Relaxed structures: Ti3Fe6Sn2C

In Ti3Fe6Sn2C, every Ti atom was replaced by Zr or Hf. Each began in the structure of Ti3Fe6Sn2C, and the atoms and the lattice relaxed within its symmetry.

Zr3Fe6Sn2C (P-3m1), held on the lattice of Ti3Fe6Sn2C, relaxed in PBEsol (Quantum ESPRESSO):
{"group": "P-3m1", "cell": {"a": 4.115, "c": 9.9}, "sites": [["C", "1b", 0, 0, 0.5], ["Fe", "2c", 0, 0, 0.2758], ["Fe", "2d", "1/3", "2/3", 0.424], ["Fe", "2d", "1/3", "2/3", 0.9135], ["Sn", "2d", "1/3", "2/3", 0.1729], ["Zr", "1a", 0, 0, 0], ["Zr", "2d", "1/3", "2/3", 0.6511]]}
